Relaxed structures: CaNb2Ir2

In CaNb2Ir2, one Ir atom in 10 was replaced by Mn or Pd. All runs used one cell of 25 atoms, in which the atoms and the lattice relaxed.

CaNb2Ir2 (I4/mmm), relaxed in HISS:
{"group": "I4/mmm", "cell": {"a": 4.433, "c": 10.304}, "sites": [["Ca", "2a", 0, 0, 0], ["Ir", "4e", 0, 0, 0.3754], ["Nb", "4d", 0, 0.5, 0.25]]}

Mn substituting for Ir in CaNb2Ir2 (I4/mmm), 1 in 10, relaxed in r2SCAN:
{"group": "I4", "cell": {"a": 9.916, "c": 10.343}, "sites": [["Ca", "2a", 0, 0, 0.1998], ["Ca", "8c", 0.1028, 0.6975, 0.7011], ["Ir", "2a", 0, 0, 0.8159], ["Ir", "8c", 0.0987, 0.7011, 0.0751], ["Ir", "8c", 0.0997, 0.6998, 0.3245], ["Mn", "2a", 0, 0, 0.5733], ["Nb", "4b", 0, 0.5, 0.45], ["Nb", "8c", 0.0965, 0.1931, 0.4551], ["Nb", "8c", 0.1008, 0.1995, 0.947]]}

Mn substituting for Ir in CaNb2Ir2 (I4/mmm), 1 in 10, relaxed in PBEsol:
{"group": "I4", "cell": {"a": 9.848, "c": 10.287}, "sites": [["Ca", "2a", 0, 0, 0.1999], ["Ca", "8c", 0.1027, 0.6977, 0.7011], ["Ir", "2a", 0, 0, 0.8158], ["Ir", "8c", 0.0988, 0.7011, 0.075], ["Ir", "8c", 0.0997, 0.6999, 0.3247], ["Mn", "2a", 0, 0, 0.5726], ["Nb", "4b", 0, 0.5, 0.45], ["Nb", "8c", 0.0967, 0.1933, 0.4551], ["Nb", "8c", 0.1007, 0.1995, 0.947]]}

Mn substituting for Ir in CaNb2Ir2 (I4/mmm), 1 in 10, relaxed in HSE06:
{"group": "I4", "cell": {"a": 9.87, "c": 10.33}, "sites": [["Ca", "2a", 0, 0, 0.1998], ["Ca", "8c", 0.1026, 0.6977, 0.7011], ["Ir", "2a", 0, 0, 0.8162], ["Ir", "8c", 0.0986, 0.7011, 0.075], ["Ir", "8c", 0.0998, 0.6996, 0.3244], ["Mn", "2a", 0, 0, 0.5723], ["Nb", "4b", 0, 0.5, 0.4499], ["Nb", "8c", 0.0963, 0.1927, 0.4554], ["Nb", "8c", 0.1009, 0.1996, 0.947]]}

Mn substituting for Ir in CaNb2Ir2 (I4/mmm), 1 in 10, relaxed in HISS:
{"group": "I4", "cell": {"a": 9.85, "c": 10.308}, "sites": [["Ca", "2a", 0, 0, 0.1998], ["Ca", "8c", 0.1026, 0.6974, 0.7011], ["Ir", "2a", 0, 0, 0.8147], ["Ir", "8c", 0.0985, 0.7011, 0.0757], ["Ir", "8c", 0.0998, 0.6997, 0.3234], ["Mn", "2a", 0, 0, 0.5745], ["Nb", "4b", 0, 0.5, 0.4497], ["Nb", "8c", 0.0963, 0.1927, 0.456], ["Nb", "8c", 0.1009, 0.1996, 0.9466]]}

Pd substituting for Ir in CaNb2Ir2 (I4/mmm), 1 in 10, relaxed in r2SCAN:
{"group": "I4", "cell": {"a": 9.984, "c": 10.37}, "sites": [["Ca", "2a", 0, 0, 0.1999], ["Ca", "8c", 0.0995, 0.7001, 0.6996], ["Ir", "2a", 0, 0, 0.8289], ["Ir", "8c", 0.0999, 0.7009, 0.3256], ["Ir", "8c", 0.1005, 0.6997, 0.0746], ["Nb", "4b", 0, 0.5, 0.4505], ["Nb", "8c", 0.0999, 0.2001, 0.9507], ["Nb", "8c", 0.1015, 0.2032, 0.4475], ["Pd", "2a", 0, 0, 0.5777]]}

Pd substituting for Ir in CaNb2Ir2 (I4/mmm), 1 in 10, relaxed in PBEsol:
{"group": "I4", "cell": {"a": 9.916, "c": 10.31}, "sites": [["Ca", "2a", 0, 0, 0.1998], ["Ca", "8c", 0.0996, 0.7001, 0.6996], ["Ir", "2a", 0, 0, 0.8285], ["Ir", "8c", 0.0999, 0.7008, 0.3257], ["Ir", "8c", 0.1005, 0.6998, 0.0746], ["Nb", "4b", 0, 0.5, 0.4505], ["Nb", "8c", 0.0999, 0.2001, 0.9506], ["Nb", "8c", 0.1014, 0.203, 0.4478], ["Pd", "2a", 0, 0, 0.5775]]}

Pd substituting for Ir in CaNb2Ir2 (I4/mmm), 1 in 10, relaxed in HSE06:
{"group": "I4", "cell": {"a": 9.944, "c": 10.35}, "sites": [["Ca", "2a", 0, 0, 0.1999], ["Ca", "8c", 0.0995, 0.7003, 0.6996], ["Ir", "2a", 0, 0, 0.8294], ["Ir", "8c", 0.0999, 0.701, 0.3258], ["Ir", "8c", 0.1005, 0.6996, 0.0745], ["Nb", "4b", 0, 0.5, 0.4504], ["Nb", "8c", 0.1, 0.2001, 0.9509], ["Nb", "8c", 0.1015, 0.2035, 0.4472], ["Pd", "2a", 0, 0, 0.5778]]}

Pd substituting for Ir in CaNb2Ir2 (I4/mmm), 1 in 10, relaxed in HISS:
{"group": "I4", "cell": {"a": 9.928, "c": 10.323}, "sites": [["Ca", "2a", 0, 0, 0.1998], ["Ca", "8c", 0.0994, 0.7005, 0.6997], ["Ir", "2a", 0, 0, 0.8297], ["Ir", "8c", 0.0999, 0.701, 0.3254], ["Ir", "8c", 0.1005, 0.6995, 0.0749], ["Nb", "4b", 0, 0.5, 0.4503], ["Nb", "8c", 0.1001, 0.2001, 0.9511], ["Nb", "8c", 0.1016, 0.2037, 0.4469], ["Pd", "2a", 0, 0, 0.5782]]}
